Tetragonal Fe2PtPdGe2 from first principles

Fe2PtPdGe2 was modelled from Fe2PtPdSi2 (P4mm) by replacing Si by Ge.

Structure relaxed by PBEsol in the program VASP. Also run on that structure: rSCAN (GPAW). Relaxed separately: the machine-learned potential PET-OMat-S.

Computing times, on virtual CPUs of a shared AMD EPYC server
Method | k-points | One run
PBEsol (VASP) | 10×10×6 | not given
rSCAN (GPAW) | 10×10×6 | 3.7 min on 8 CPUs
PET-OMat-S | n/a | under 1 s on 1 CPU
PBEsol+DMFT (w2dynamics) | 10×10×6 | not given
One run is the wall time to compute the 6-atom cell from scratch, at fixed geometry with those k-points, plus any analysis of its bands, orbitals and charges, which differs between methods. DMFT's k-points and times are for primitive cells, which can have fewer atoms, and one run covers its bands and all the iterations of its loop.

The anisotropy is the energy with the spins across an axis, as a mean over such directions, less that with them along it. Here that axis is the crystal's main axis of symmetry. It is the spin-orbit part alone, with no dipolar or shape energy, for a perfectly ordered crystal at 0 K, from the magnetic force theorem on a finer k-mesh than the one listed (in the first method, 18×18×10). In tests on 17 metals, PBEsol gave the measured sign for 16, but came within a factor of two for only 10. Bulk Fe2PtPdGe2 (Fe2PtPdGe2) was computed with parallel spins. At its relaxed geometry under PBEsol, the lower of two antiparallel starts ends about 20 meV per magnetic atom higher, and no other order was tried.

data_Fe2PtPdGe2
_symmetry_space_group_name_H-M 'P4mm'
_symmetry_Int_Tables_number 99
_cell_length_a 3.606
_cell_length_b 3.606
_cell_length_c 6.296
_cell_angle_alpha 90
_cell_angle_beta 90
_cell_angle_gamma 90
loop_
_atom_site_label
_atom_site_fract_x
_atom_site_fract_y
_atom_site_fract_z
Ge1 0 0 0.7443
Ge2 0.5 0.5 0.2546
Fe1 0 0.5 0.9999
Pd1 0 0 0.3559
Pt1 0.5 0.5 0.6488

Property | Method and value
Formation energy (eV/atom) | PBEsol gives −0.264, PET-OMat-S gives −0.244
Spin moment per atom (μB) | PBEsol gives 0.63, rSCAN gives 0.68
Volume per atom (Å³) | PBEsol gives 13.64, PET-OMat-S gives 14.28
Magnetocrystalline anisotropy (positive for an easy axis), in meV/atom | PBEsol gives 0.200

It has no band gap in PBEsol, and the states at the Fermi level are mainly Fe d. Dynamical mean-field theory (PBEsol+DMFT in w2dynamics; U = 6.6 eV and J = 0.82 eV on Fe d; U = 5.1 eV and J = 0.7 eV on Pd d) describes the paramagnet at 600 K. Such results depend on U and J. The paramagnet is a metal whose quasiparticles are damped, so its mass enhancement is rough. It has a mass enhancement of 3.8 and unscreened d moments of up to 1.7 μB.

At 0 K, PET-OMat-S finds almost no stiffness against one strain.